Relaxed structures: Ba3SrNb2O9

A uniaxial stress strained Ba3SrNb2O9 along [11-20]. Positive strain is tensile. The atoms and the rest of the lattice relaxed, so that the only stress is the imposed one.

Ba3SrNb2O9 (P-3m1), +1% uniaxial strain along [11-20], relaxed in r2SCAN:
{"group": "C2/m", "cell": {"a": 10.301, "b": 6.018, "c": 7.604, "beta": 90.09}, "sites": [["Ba", "2a", 0, 0, 0], ["Ba", "4i", 0.1664, 0.5, 0.2992], ["Nb", "4i", 0.1665, 0.5, 0.832], ["O", "2b", 0, 0.5, 0], ["O", "4e", 0.25, 0.25, 0], ["O", "4i", 0.177, 0, 0.2978], ["O", "8j", 0.0882, 0.2678, 0.7008], ["Sr", "2c", 0, 0, 0.5]]}

Ba3SrNb2O9 (P-3m1), +1% uniaxial strain along [11-20], relaxed in PBEsol:
{"group": "C2/m", "cell": {"a": 10.198, "b": 5.958, "c": 7.657, "beta": 90.06}, "sites": [["Ba", "2a", 0, 0, 0], ["Ba", "4i", 0.1665, 0.5, 0.2876], ["Nb", "4i", 0.1666, 0.5, 0.8314], ["O", "2b", 0, 0.5, 0], ["O", "4e", 0.25, 0.25, 0], ["O", "4i", 0.1744, 0, 0.2942], ["O", "8j", 0.0873, 0.2643, 0.704], ["Sr", "2c", 0, 0, 0.5]]}

Ba3SrNb2O9 (P-3m1), +2% uniaxial strain along [11-20], relaxed in r2SCAN:
{"group": "C2/m", "cell": {"a": 10.283, "b": 6.078, "c": 7.566, "beta": 90.19}, "sites": [["Ba", "2a", 0, 0, 0], ["Ba", "4i", 0.1659, 0.5, 0.3014], ["Nb", "4i", 0.1664, 0.5, 0.8318], ["O", "2b", 0, 0.5, 0], ["O", "4e", 0.25, 0.25, 0], ["O", "4i", 0.177, 0, 0.2981], ["O", "8j", 0.0877, 0.2701, 0.6993], ["Sr", "2c", 0, 0, 0.5]]}

Ba3SrNb2O9 (P-3m1), +2% uniaxial strain along [11-20], relaxed in PBEsol:
{"group": "C2/m", "cell": {"a": 10.18, "b": 6.017, "c": 7.618, "beta": 90.14}, "sites": [["Ba", "2a", 0, 0, 0], ["Ba", "4i", 0.1662, 0.5, 0.2895], ["Nb", "4i", 0.1665, 0.5, 0.8311], ["O", "2b", 0, 0.5, 0], ["O", "4e", 0.25, 0.25, 0], ["O", "4i", 0.1741, 0, 0.2941], ["O", "8j", 0.0871, 0.2666, 0.7023], ["Sr", "2c", 0, 0, 0.5]]}

Ba3SrNb2O9 (P-3m1), +3% uniaxial strain along [11-20], relaxed in r2SCAN:
{"group": "C2/m", "cell": {"a": 10.266, "b": 6.137, "c": 7.526, "beta": 90.29}, "sites": [["Ba", "2a", 0, 0, 0], ["Ba", "4i", 0.1652, 0.5, 0.3038], ["Nb", "4i", 0.1662, 0.5, 0.8317], ["O", "2b", 0, 0.5, 0], ["O", "4e", 0.25, 0.25, 0], ["O", "4i", 0.177, 0, 0.2984], ["O", "8j", 0.0872, 0.2724, 0.6977], ["Sr", "2c", 0, 0, 0.5]]}

Ba3SrNb2O9 (P-3m1), +3% uniaxial strain along [11-20], relaxed in PBEsol:
{"group": "C2/m", "cell": {"a": 10.164, "b": 6.076, "c": 7.576, "beta": 90.24}, "sites": [["Ba", "2a", 0, 0, 0], ["Ba", "4i", 0.1656, 0.5, 0.2918], ["Nb", "4i", 0.1664, 0.5, 0.8309], ["O", "2b", 0, 0.5, 0], ["O", "4e", 0.25, 0.25, 0], ["O", "4i", 0.174, 0, 0.2942], ["O", "8j", 0.0867, 0.269, 0.7007], ["Sr", "2c", 0, 0, 0.5]]}

Ba3SrNb2O9 (P-3m1), +3% uniaxial strain along [11-20], other dimensions held, relaxed in r2SCAN:
{"group": "C2/m", "cell": {"a": 10.32, "b": 6.137, "c": 7.644, "beta": 90.0}, "sites": [["Ba", "2a", 0, 0, 0], ["Ba", "4i", 0.1659, 0.5, 0.7072], ["Nb", "4i", 0.1664, 0.5, 0.1697], ["O", "2b", 0, 0.5, 0], ["O", "4e", 0.25, 0.25, 0], ["O", "4i", 0.176, 0, 0.7051], ["O", "8j", 0.0882, 0.2707, 0.2993], ["Sr", "2c", 0, 0, 0.5]]}

Ba3SrNb2O9 (P-3m1), +3% uniaxial strain along [11-20], other dimensions held, relaxed in PBEsol:
{"group": "C2/m", "cell": {"a": 10.218, "b": 6.076, "c": 7.696, "beta": 90.0}, "sites": [["Ba", "2a", 0, 0, 0], ["Ba", "4i", 0.1664, 0.5, 0.7184], ["Nb", "4i", 0.1665, 0.5, 0.1702], ["O", "2b", 0, 0.5, 0], ["O", "4e", 0.25, 0.25, 0], ["O", "4i", 0.1734, 0, 0.7086], ["O", "8j", 0.0875, 0.2674, 0.2963], ["Sr", "2c", 0, 0, 0.5]]}
